Relaxed structures: Sc4PdZnAl2

One point defect at a time was put into Sc4PdZnAl2: Al vacancy; Sc-on-Zn antisite. The perfect cell has 32 atoms. Its lattice was held, and the atoms relaxed.

Sc4PdZnAl2 (R-3m), relaxed in r2SCAN:
{"group": "R-3m", "cell": {"a": 4.749, "c": 23.23}, "sites": [["Al", "6c", 0, 0, 0.2491], ["Pd", "3a", 0, 0, 0], ["Sc", "6c", 0, 0, 0.1242], ["Sc", "6c", 0, 0, 0.3744], ["Zn", "3b", 0, 0, 0.5]]}

Sc4PdZnAl2 (R-3m), relaxed in PBEsol:
{"group": "R-3m", "cell": {"a": 4.708, "c": 23.031}, "sites": [["Al", "6c", 0, 0, 0.2493], ["Pd", "3a", 0, 0, 0], ["Sc", "6c", 0, 0, 0.1246], ["Sc", "6c", 0, 0, 0.3747], ["Zn", "3b", 0, 0, 0.5]]}

Sc4PdZnAl2 (R-3m), relaxed in r2SCAN+D3(BJ)-ATM:
{"group": "R-3m", "cell": {"a": 4.728, "c": 23.124}, "sites": [["Al", "6c", 0, 0, 0.2492], ["Pd", "3a", 0, 0, 0], ["Sc", "6c", 0, 0, 0.1244], ["Sc", "6c", 0, 0, 0.3745], ["Zn", "3b", 0, 0, 0.5]]}

A neutral Al vacancy in Sc4PdZnAl2 (R-3m), 32-atom cell, relaxed in r2SCAN:
{"group": "R3m", "cell": {"a": 9.497, "c": 23.23}, "sites": [["Al", "3a", 0, 0, 0.7442], ["Al", "9b", 0.1691, 0.3382, 0.0859], ["Al", "9b", 0.1701, 0.3403, 0.583], ["Pd", "3a", 0, 0, 0.9853], ["Pd", "9b", 0.1759, 0.3517, 0.3383], ["Sc", "3a", 0, 0, 0.1291], ["Sc", "3a", 0, 0, 0.3689], ["Sc", "3a", 0, 0, 0.6224], ["Sc", "3a", 0, 0, 0.8711], ["Sc", "9b", 0.0124, 0.5062, 0.8785], ["Sc", "9b", 0.1681, 0.3361, 0.4583], ["Sc", "9b", 0.1694, 0.3388, 0.708], ["Sc", "9b", 0.1711, 0.3422, 0.9583], ["Zn", "3a", 0, 0, 0.4965], ["Zn", "9b", 0.1677, 0.3354, 0.8342]]}

A neutral Al vacancy in Sc4PdZnAl2 (R-3m), 32-atom cell, relaxed in PBEsol:
{"group": "R3m", "cell": {"a": 9.415, "c": 23.031}, "sites": [["Al", "3a", 0, 0, 0.7448], ["Al", "9b", 0.169, 0.3381, 0.0854], ["Al", "9b", 0.1698, 0.3395, 0.5831], ["Pd", "3a", 0, 0, 0.987], ["Pd", "9b", 0.1757, 0.3514, 0.3384], ["Sc", "3a", 0, 0, 0.1292], ["Sc", "3a", 0, 0, 0.3691], ["Sc", "3a", 0, 0, 0.6225], ["Sc", "3a", 0, 0, 0.8717], ["Sc", "9b", 0.0126, 0.5063, 0.878], ["Sc", "9b", 0.1677, 0.3355, 0.4586], ["Sc", "9b", 0.1695, 0.339, 0.7081], ["Sc", "9b", 0.172, 0.3439, 0.9578], ["Zn", "3a", 0, 0, 0.4967], ["Zn", "9b", 0.1671, 0.3342, 0.8338]]}

A neutral Al vacancy in Sc4PdZnAl2 (R-3m), 32-atom cell, relaxed in r2SCAN+D3(BJ)-ATM:
{"group": "R3m", "cell": {"a": 9.455, "c": 23.124}, "sites": [["Al", "3a", 0, 0, 0.7444], ["Al", "9b", 0.1691, 0.3382, 0.0857], ["Al", "9b", 0.1699, 0.3398, 0.583], ["Pd", "3a", 0, 0, 0.9863], ["Pd", "9b", 0.1755, 0.351, 0.3381], ["Sc", "3a", 0, 0, 0.1293], ["Sc", "3a", 0, 0, 0.3687], ["Sc", "3a", 0, 0, 0.6223], ["Sc", "3a", 0, 0, 0.8714], ["Sc", "9b", 0.013, 0.5065, 0.8783], ["Sc", "9b", 0.1679, 0.3357, 0.4584], ["Sc", "9b", 0.1694, 0.3389, 0.7081], ["Sc", "9b", 0.1715, 0.343, 0.9581], ["Zn", "3a", 0, 0, 0.4966], ["Zn", "9b", 0.1675, 0.335, 0.8341]]}

A neutral Sc-on-Zn antisite in Sc4PdZnAl2 (R-3m), 32-atom cell, relaxed in r2SCAN:
{"group": "R-3m", "cell": {"a": 9.497, "c": 23.23}, "sites": [["Al", "6c", 0, 0, 0.2517], ["Al", "18h", 0.0119, 0.506, 0.7459], ["Pd", "3b", 0, 0, 0.5], ["Pd", "9d", 0, 0.5, 0.5], ["Sc", "3a", 0, 0, 0], ["Sc", "6c", 0, 0, 0.131], ["Sc", "6c", 0, 0, 0.3788], ["Sc", "18h", 0.0064, 0.5032, 0.1262], ["Sc", "18h", 0.0127, 0.5064, 0.3778], ["Zn", "9e", 0, 0.5, 0]]}

A neutral Sc-on-Zn antisite in Sc4PdZnAl2 (R-3m), 32-atom cell, relaxed in PBEsol:
{"group": "R-3m", "cell": {"a": 9.415, "c": 23.031}, "sites": [["Al", "6c", 0, 0, 0.2515], ["Al", "18h", 0.011, 0.5055, 0.7463], ["Pd", "3b", 0, 0, 0.5], ["Pd", "9d", 0, 0.5, 0.5], ["Sc", "3a", 0, 0, 0], ["Sc", "6c", 0, 0, 0.1302], ["Sc", "6c", 0, 0, 0.3782], ["Sc", "18h", 0.0059, 0.503, 0.1259], ["Sc", "18h", 0.0118, 0.5059, 0.3775], ["Zn", "9e", 0, 0.5, 0]]}

A neutral Sc-on-Zn antisite in Sc4PdZnAl2 (R-3m), 32-atom cell, relaxed in r2SCAN+D3(BJ)-ATM:
{"group": "R-3m", "cell": {"a": 9.455, "c": 23.124}, "sites": [["Al", "6c", 0, 0, 0.2518], ["Al", "18h", 0.0117, 0.5058, 0.746], ["Pd", "3b", 0, 0, 0.5], ["Pd", "9d", 0, 0.5, 0.5], ["Sc", "3a", 0, 0, 0], ["Sc", "6c", 0, 0, 0.131], ["Sc", "6c", 0, 0, 0.3787], ["Sc", "18h", 0.0063, 0.5032, 0.1261], ["Sc", "18h", 0.0127, 0.5064, 0.3777], ["Zn", "9e", 0, 0.5, 0]]}
